Cubic Ca2SiGeO6 from first principles

Ca2SiGeO6 was built from CaSiO3 (Pm-3m) by replacing 50% of the Si by Ge in an ordered pattern.

How was it computed?
Structure relaxed by HSE06 in our DFT code. Also run on that structure: RPA@r2SCAN (VASP). Relaxed separately: r2SCAN (our DFT code).

Computing times, on virtual CPUs of a shared AMD EPYC server
Method | k-points | One run
HSE06 (our DFT code) | 7×7×7 | 35 s on 4 CPUs
HSE06 (VASP) | 3×3×3 | not given
r2SCAN (our DFT code) | 7×7×7 | 19 s on 1 CPU
r2SCAN+D3(BJ) (GPAW) | 7×7×7 | not given
HISS (our DFT code) | 3×3×3 | 22 s on 1 CPU
RPA@r2SCAN (VASP) | n/a | not given
One run is the wall time to compute the 10-atom cell from scratch, at fixed geometry with those k-points, plus any analysis of its bands, orbitals and charges, which differs between methods. Semilocal runs correct the energies, forces and stresses of HSE06 (VASP) and HISS (our DFT code) for a coarse k-mesh, and a single run's time leaves them out. The RPA's time for a cell covers about twenty starts of its program, on the primitive cell and several k-meshes, which count as one run.

A machine-learned potential finds that this structure, once disturbed, distorts and gains at least 19 meV per atom. The RPA's numerical error is about 5 meV per atom in a crystal with a clear gap and 15 in one without, or at times three times that, so it doesn't resolve smaller differences.

Where are the atoms?
The crystal is cubic (Fm-3m). Its primitive cell in POSCAR format:
Ca2SiGeO6
1.0
3.6476 0 3.6476
0 3.6476 3.6476
-3.6476 0 3.6476
O Ge Si Ca
6 1 1 2
Direct
0.994 0.5 0.006
0.506 0.5 0.494
0.506 0.9879 0.006
0.994 0.0121 0.494
0.994 0.5 0.494
0.506 0.5 0.006
0.25 0.5 0.75
0.75 0.5 0.25
0 0 0
0.5 0 0.5

What does the calculation predict?
Property | HSE06 | r2SCAN | RPA@r2SCAN
Band gap (eV) | 4.10 | 3.00 | n/a
Formation energy (eV/atom) | −2.583 | −2.751 | −2.793
Volume per atom (Å³) | 9.71 | 9.73 | n/a
Bulk modulus (GPa) | 224 | 224 | n/a

In HSE06 the gap is direct in this ordered cell; the valence edge is mainly O p; the conduction edge is mainly Ge s, Si s and O s. Local-orbital PBEsol in the program CP2K disagrees on the band gap, giving 1.56 eV. The hybrid HISS in our DFT code disagrees on the band gap, giving 5.46 eV.

What is known of its stability?
At 0 K, PBEsol in our DFT code finds it unstable, with imaginary vibration at the zone centre (down to 192i cm⁻¹).